Relaxed structures: Sr2ScNbO6

In Sr2ScNbO6, every Sc atom was replaced by Al, Ti, La or Bi. Each began in the structure of Sr2ScNbO6, and the atoms and the lattice relaxed within its symmetry.

Sr2LaNbO6 (P4/mmm), unstable to distortion according to a learned potential, relaxed in r2SCAN (VASP):
{"group": "P4/mmm", "cell": {"a": 4.325, "c": 8.622}, "sites": [["La", "1d", 0.5, 0.5, 0.5], ["Nb", "1c", 0.5, 0.5, 0], ["O", "2e", 0, 0.5, 0.5], ["O", "2f", 0, 0.5, 0], ["O", "2h", 0.5, 0.5, 0.2191], ["Sr", "2g", 0, 0, 0.2509]]}

Sr2BiNbO6 (P4/mmm), unstable to distortion according to a learned potential, relaxed in PBE (CP2K):
{"group": "P4/mmm", "cell": {"a": 4.301, "c": 8.557}, "sites": [["Bi", "1d", 0.5, 0.5, 0.5], ["Nb", "1c", 0.5, 0.5, 0], ["O", "2e", 0, 0.5, 0.5], ["O", "2f", 0, 0.5, 0], ["O", "2h", 0.5, 0.5, 0.225], ["Sr", "2g", 0, 0, 0.2471]]}
